Relaxed structures: Cr3N2

In Cr3N2, one N atom in 18 (site 2 of 3) was replaced by C, O or P. All runs used one cell of 45 atoms, in which the atoms and the lattice relaxed.

Cr3N2 (C2/m), relaxed in r2SCAN:
{"group": "C2/m", "cell": {"a": 13.443, "b": 2.704, "c": 7.48, "beta": 102.69}, "sites": [["Cr", "2a", 0, 0, 0], ["Cr", "4i", 0.0437, 0, 0.6556], ["Cr", "4i", 0.1292, 0.5, 0.2579], ["Cr", "4i", 0.1671, 0.5, 0.9488], ["Cr", "4i", 0.1945, 0.5, 0.6079], ["N", "4i", 0.0234, 0.5, 0.8254], ["N", "4i", 0.1144, 0, 0.4595], ["N", "4i", 0.2114, 0, 0.1543]]}

Cr3N2 (C2/m), relaxed in PBEsol:
{"group": "C2/m", "cell": {"a": 13.216, "b": 2.689, "c": 7.493, "beta": 101.9}, "sites": [["Cr", "2a", 0, 0, 0], ["Cr", "4i", 0.0415, 0, 0.6601], ["Cr", "4i", 0.1272, 0.5, 0.2647], ["Cr", "4i", 0.1681, 0.5, 0.9518], ["Cr", "4i", 0.1991, 0.5, 0.609], ["N", "4i", 0.0254, 0.5, 0.8284], ["N", "4i", 0.1137, 0, 0.4631], ["N", "4i", 0.2098, 0, 0.1516]]}

C substituting for N (site 2 of 3) in Cr3N2 (C2/m), 1 in 18, relaxed in r2SCAN:
45
Lattice="-1.6318 0 7.3081 -6.7049 -4.0694 0.0295 6.7049 -4.0694 -0.0295" pbc="T T T"
Cr 0.116 -5.426 0.016
Cr -0.008 -2.59 0.004
Cr -0.008 -0.123 0.004
Cr 4.364 -5.426 0.349
Cr -2.311 -6.783 0.388
Cr -2.311 -4.069 0.388
C 2.514 -5.426 1.051
N -4.123 -4.082 1.143
N 2.582 -2.7 1.113
N -0.578 -6.796 1.245
N -0.578 -4.056 1.245
N -0.628 -1.356 1.332
Cr 1.296 -6.812 1.894
Cr 1.296 -4.04 1.894
Cr 1.319 -1.356 1.877
Cr -1.13 -5.426 2.503
Cr 5.535 -4.052 2.494
Cr -1.17 -2.731 2.524
Cr 3.456 -2.706 2.846
Cr 3.426 -5.426 2.856
Cr -3.249 -4.077 2.876
N 0.759 -5.426 3.367
N -5.915 -4.071 3.385
N 0.79 -2.711 3.355
N -2.4 -5.426 3.95
N 4.273 -4.06 3.929
N -2.432 -2.723 3.958
Cr 1.627 -4.075 4.424
Cr -5.098 -5.426 4.466
Cr -5.078 -2.708 4.453
Cr -0.495 -5.426 4.827
Cr -7.185 -4.056 4.804
Cr -0.48 -2.726 4.775
Cr -2.929 -6.777 5.437
Cr -2.929 -4.074 5.437
Cr -2.96 -1.356 5.421
N -1.02 -1.356 5.976
N -1.043 -6.811 6.063
N -1.043 -4.041 6.063
N -4.197 -5.426 6.191
N 2.492 -4.067 6.175
N -4.213 -2.715 6.204
Cr -6.004 -5.426 6.946
Cr 0.701 -4.022 6.911
Cr -6.004 -2.76 6.941

C substituting for N (site 2 of 3) in Cr3N2 (C2/m), 1 in 18, relaxed in PBEsol:
45
Lattice="-1.5602 0 7.3392 -6.5938 -4.0424 -0.0113 6.5938 -4.0424 0.0113" pbc="T T T"
Cr 0.086 -5.39 0.029
Cr 0 -2.679 0.008
Cr 0 -0.016 0.008
Cr -2.285 -4.048 0.348
Cr 4.297 -5.39 0.353
Cr 4.309 -2.69 0.359
C 2.468 -5.39 1.067
N -4.062 -4.052 1.102
N 2.532 -2.685 1.113
N -0.598 -6.736 1.257
N -0.598 -4.044 1.257
N -0.611 -1.347 1.267
Cr 1.254 -6.759 1.962
Cr 1.254 -4.02 1.962
Cr 1.262 -1.347 1.952
Cr -1.065 -5.39 2.494
Cr 5.508 -4.043 2.499
Cr -1.086 -2.695 2.487
Cr 3.333 -5.39 2.881
Cr -3.24 -4.045 2.862
Cr 3.353 -2.693 2.873
N 0.773 -5.39 3.41
N -5.822 -4.05 3.4
N 0.772 -2.687 3.411
N -2.333 -5.39 3.935
N 4.252 -4.037 3.946
N -2.342 -2.701 3.935
Cr -4.922 -5.39 4.468
Cr 1.69 -4.04 4.468
Cr -4.904 -2.698 4.457
Cr -7.087 -4.045 4.833
Cr -0.494 -2.693 4.845
Cr -0.486 -5.39 4.86
Cr -2.814 -6.729 5.391
Cr -2.814 -4.051 5.391
Cr -2.828 -1.347 5.376
N -0.958 -6.745 6.087
N -0.958 -4.035 6.087
N -0.962 -1.347 6.079
N -4.086 -5.39 6.221
N 2.509 -4.039 6.242
N -4.085 -2.698 6.231
Cr -5.862 -5.39 6.975
Cr 0.74 -4.003 6.972
Cr -5.853 -2.734 6.96

O substituting for N (site 2 of 3) in Cr3N2 (C2/m), 1 in 18, relaxed in r2SCAN:
45
Lattice="-1.6264 0 7.3043 -6.7333 -4.0576 0.0188 6.7333 -4.0576 -0.0188" pbc="T T T"
Cr -0.016 -5.41 0.003
Cr -0.01 -2.577 -0.001
Cr -0.01 -0.128 -0.001
Cr -2.339 -4.044 0.373
Cr 4.395 -2.719 0.354
Cr -2.306 -1.353 0.374
N -4.134 -4.046 1.136
N 2.6 -2.716 1.117
N -0.594 -6.786 1.243
O 2.599 -5.41 1.202
N -0.594 -4.034 1.243
N -0.611 -1.353 1.341
Cr 1.295 -6.791 1.866
Cr 1.295 -4.029 1.866
Cr 1.343 -1.353 1.87
Cr -1.138 -5.41 2.49
Cr 5.583 -4.035 2.518
Cr -1.15 -2.728 2.537
Cr 3.526 -5.41 2.881
Cr -3.25 -4.07 2.874
Cr 3.484 -2.693 2.855
N 0.813 -2.717 3.346
N 0.778 -5.41 3.35
N -5.92 -4.046 3.365
N -2.398 -5.41 3.949
N 4.318 -4.049 3.945
N -2.415 -2.713 3.964
Cr -5.102 -5.41 4.445
Cr 1.621 -4.072 4.44
Cr -5.112 -2.691 4.459
Cr -0.498 -5.41 4.801
Cr -7.19 -4.042 4.797
Cr -0.457 -2.721 4.778
Cr -2.944 -6.77 5.429
Cr -2.944 -4.05 5.429
Cr -2.964 -1.353 5.435
N -1.017 -1.353 5.973
N -1.054 -6.785 6.054
N -1.054 -4.035 6.054
N -4.209 -5.41 6.176
N 2.504 -4.063 6.169
N -4.229 -2.7 6.187
Cr -6.013 -5.41 6.929
Cr 0.683 -4.03 6.888
Cr -6.05 -2.733 6.907

O substituting for N (site 2 of 3) in Cr3N2 (C2/m), 1 in 18, relaxed in PBEsol:
45
Lattice="-1.5662 0 7.3304 -6.6264 -4.029 -0.0128 6.6264 -4.029 0.0128" pbc="T T T"
Cr 4.343 -5.372 0.349
Cr -2.309 -4.023 0.347
Cr 4.317 -2.692 0.36
N -4.082 -4.016 1.105
N 2.545 -2.699 1.118
N -0.608 -6.724 1.246
O 2.564 -5.372 1.172
N -0.608 -4.02 1.246
N -0.609 -1.343 1.277
Cr 1.253 -6.739 1.942
Cr 1.253 -4.005 1.942
Cr 1.282 -1.343 1.937
Cr -1.078 -5.372 2.483
Cr 5.549 -4.022 2.514
Cr -1.077 -2.693 2.501
Cr 3.407 -5.372 2.902
Cr -3.244 -4.03 2.865
Cr 3.382 -2.685 2.878
N 0.78 -5.372 3.39
N -5.837 -4.025 3.381
N 0.79 -2.69 3.394
N -2.338 -5.372 3.931
N -2.335 -2.685 3.94
N 4.292 -4.03 3.952
Cr -4.934 -5.372 4.453
Cr 1.671 -4.035 4.478
Cr -4.956 -2.68 4.465
Cr -0.489 -5.372 4.839
Cr -7.093 -4.023 4.828
Cr -0.467 -2.692 4.84
Cr -2.843 -6.72 5.388
Cr -2.843 -4.024 5.388
Cr -2.845 -1.343 5.404
N -0.977 -6.72 6.078
N -0.977 -4.024 6.078
N -0.955 -1.343 6.055
N -4.104 -5.372 6.213
N 2.513 -4.03 6.219
N -4.113 -2.685 6.206
Cr -5.902 -2.699 6.939
Cr -5.883 -5.372 6.962
Cr 0.724 -4.016 6.951
Cr -1.595 -5.372 7.325
Cr -1.577 -2.644 7.324
Cr -1.577 -0.042 7.324

P substituting for N (site 2 of 3) in Cr3N2 (C2/m), 1 in 18, spin-polarized, relaxed in r2SCAN (doubtful):
45
Lattice="-1.7034 0 7.5271 -6.844 -4.2898 0.0633 6.844 -4.2898 -0.0633" pbc="T T T"
Cr 6.808 -4.282 -0.035
Cr -0.036 -2.867 0.028
Cr 0.191 -5.72 0.058
Cr -2.263 -1.43 0.333
Cr -2.383 -7.12 0.518
Cr -2.383 -4.319 0.518
P 2.518 -5.72 0.991
N 2.555 -2.831 1.124
N -4.289 -4.319 1.187
N -0.576 -7.121 1.291
N -0.576 -4.318 1.291
N -0.553 -1.43 1.316
Cr 1.395 -1.43 1.933
Cr 1.307 -7.288 2.022
Cr 1.307 -4.151 2.022
Cr 5.673 -4.289 2.435
Cr -1.171 -2.86 2.498
Cr -1.162 -5.72 2.581
Cr 3.508 -2.848 2.942
Cr -3.336 -4.302 3.005
Cr 3.451 -5.72 3.065
N -6.14 -4.287 3.537
N 0.704 -2.862 3.474
N 0.72 -5.72 3.565
N 4.434 -4.241 3.987
N -2.422 -5.72 4.108
N -2.41 -2.909 4.05
Cr 1.609 -4.273 4.538
Cr -5.225 -5.72 4.571
Cr -5.235 -2.876 4.602
Cr -7.412 -4.313 5.043
Cr -0.568 -2.836 4.98
Cr -0.546 -5.72 5.069
Cr -3.061 -1.43 5.513
Cr -3.072 -7.124 5.57
Cr -3.072 -4.316 5.57
N -1.144 -7.193 6.26
N 2.625 -4.282 6.303
N -1.144 -4.246 6.26
N -1.153 -1.43 6.258
N -4.271 -5.72 6.391
N -4.219 -2.868 6.366
Cr 0.707 -4.133 6.929
Cr -6.137 -3.017 6.992
Cr 0.673 -1.43 7.01

P substituting for N (site 2 of 3) in Cr3N2 (C2/m), 1 in 18, spin-polarized, relaxed in PBEsol:
45
Lattice="-1.5831 0 7.4141 -6.6114 -4.0801 0.0056 6.6114 -4.0801 -0.0056" pbc="T T T"
Cr 0.009 -2.632 0.024
Cr 0.009 -0.088 0.024
Cr 0.175 -5.44 0.082
Cr -2.222 -1.36 0.213
Cr -2.279 -6.785 0.343
Cr -2.279 -4.096 0.343
P 2.423 -5.44 1.066
N -4.06 -4.116 1.121
N 2.552 -2.684 1.116
N -0.596 -6.819 1.26
N -0.596 -4.061 1.26
N -0.662 -1.36 1.294
Cr 1.19 -6.981 2.021
Cr 1.19 -3.899 2.021
Cr 1.265 -1.36 1.988
Cr -1.041 -5.44 2.502
Cr 5.5 -4.084 2.509
Cr -1.112 -2.716 2.514
Cr -3.242 -4.097 2.898
Cr 3.37 -2.703 2.892
Cr 3.306 -5.44 3.045
N 0.732 -5.44 3.488
N -5.876 -4.123 3.484
N 0.735 -2.677 3.479
N -2.324 -5.44 3.966
N 4.274 -4.049 3.986
N -2.337 -2.751 3.992
Cr -4.955 -5.44 4.542
Cr 1.653 -4.062 4.503
Cr -4.958 -2.739 4.508
Cr -0.523 -5.44 4.938
Cr -7.144 -4.086 4.902
Cr -0.533 -2.715 4.896
Cr -2.814 -6.773 5.438
Cr -2.814 -4.108 5.438
Cr -2.838 -1.36 5.421
N -0.973 -1.36 6.132
N -1.004 -6.821 6.173
N -1.004 -4.059 6.173
N -4.088 -5.44 6.294
N 2.525 -4.045 6.257
N -4.086 -2.756 6.262
Cr 0.737 -3.919 6.918
Cr -5.874 -2.881 6.924
Cr -5.88 -5.44 7.055
